Relaxed structures: CuZn2GaTe4

In CuZn2GaTe4, every Zn atom was replaced by Mg, Ca or Co. Each began in the structure of CuZn2GaTe4, and the atoms and the lattice relaxed within its symmetry.

CuZn2GaTe4 (I-42m), relaxed in r2SCAN (VASP):
{"group": "I-42m", "cell": {"a": 6.075, "c": 12.116}, "sites": [["Cu", "2a", 0, 0, 0], ["Ga", "2b", 0, 0, 0.5], ["Te", "8i", 0.2453, 0.2453, 0.8773], ["Zn", "4d", 0, 0.5, 0.25]]}

CuZn2GaTe4 (I-42m), relaxed in PBEsol (VASP):
{"group": "I-42m", "cell": {"a": 6.03, "c": 12.048}, "sites": [["Cu", "2a", 0, 0, 0], ["Ga", "2b", 0, 0, 0.5], ["Te", "8i", 0.2436, 0.2436, 0.8772], ["Zn", "4d", 0, 0.5, 0.25]]}

CuZn2GaTe4 (I-42m), relaxed in vdW-DF-cx (SIESTA):
{"group": "I-42m", "cell": {"a": 6.077, "c": 12.11}, "sites": [["Cu", "2a", 0, 0, 0], ["Ga", "2b", 0, 0, 0.5], ["Te", "8i", 0.2429, 0.2429, 0.8764], ["Zn", "4d", 0, 0.5, 0.25]]}

CuMg2GaTe4 (I-42m), relaxed in PBEsol (VASP):
{"group": "I-42m", "cell": {"a": 6.175, "c": 12.585}, "sites": [["Cu", "2a", 0, 0, 0], ["Ga", "2b", 0, 0, 0.5], ["Mg", "4d", 0, 0.5, 0.25], ["Te", "8i", 0.2453, 0.2453, 0.8856]]}

CuMg2GaTe4 (I-42m), relaxed in vdW-DF-cx (SIESTA):
{"group": "I-42m", "cell": {"a": 6.232, "c": 12.655}, "sites": [["Cu", "2a", 0, 0, 0], ["Ga", "2b", 0, 0, 0.5], ["Mg", "4d", 0, 0.5, 0.25], ["Te", "8i", 0.2449, 0.2449, 0.8848]]}

CuCa2GaTe4 (I-42m), relaxed in PBEsol (VASP):
{"group": "I-42m", "cell": {"a": 6.281, "c": 13.805}, "sites": [["Ca", "4d", 0, 0.5, 0.25], ["Cu", "2a", 0, 0, 0], ["Ga", "2b", 0, 0, 0.5], ["Te", "8i", 0.2469, 0.2469, 0.8977]]}

CuCa2GaTe4 (I-42m), relaxed in vdW-DF-cx (SIESTA):
{"group": "I-42m", "cell": {"a": 6.333, "c": 13.751}, "sites": [["Ca", "4d", 0, 0.5, 0.25], ["Cu", "2a", 0, 0, 0], ["Ga", "2b", 0, 0, 0.5], ["Te", "8i", 0.2461, 0.2461, 0.8961]]}

CuCo2GaTe4 (I-42m), not the ground state, relaxed in PBEsol (VASP) (doubtful):
{"group": "I-42m", "cell": {"a": 5.812, "c": 11.416}, "sites": [["Co", "4d", 0, 0.5, 0.25], ["Cu", "2a", 0, 0, 0], ["Ga", "2b", 0, 0, 0.5], ["Te", "8i", 0.2396, 0.2396, 0.8614]]}

CuCo2GaTe4 (I-42m), not the ground state, relaxed in vdW-DF-cx (SIESTA) (doubtful):
{"group": "I-42m", "cell": {"a": 5.881, "c": 11.45}, "sites": [["Co", "4d", 0, 0.5, 0.25], ["Cu", "2a", 0, 0, 0], ["Ga", "2b", 0, 0, 0.5], ["Te", "8i", 0.239, 0.239, 0.8605]]}
